Relaxed structures: SrCN2

In SrCN2, every N atom was replaced by P or As. Each began in the structure of SrCN2, and the atoms and the lattice relaxed within its symmetry.

SrCP2 (R-3m), relaxed in rev-vdW-DF2 (CP2K):
{"group": "R-3m", "cell": {"a": 4.865, "c": 17.885}, "sites": [["C", "3a", 0, 0, 0], ["P", "6c", 0, 0, 0.0923], ["Sr", "3b", 0, 0, 0.5]]}

SrCAs2 (R-3m), relaxed in rev-vdW-DF2 (CP2K):
{"group": "R-3m", "cell": {"a": 5.074, "c": 18.324}, "sites": [["As", "6c", 0, 0, 0.0971], ["C", "3a", 0, 0, 0], ["Sr", "3b", 0, 0, 0.5]]}
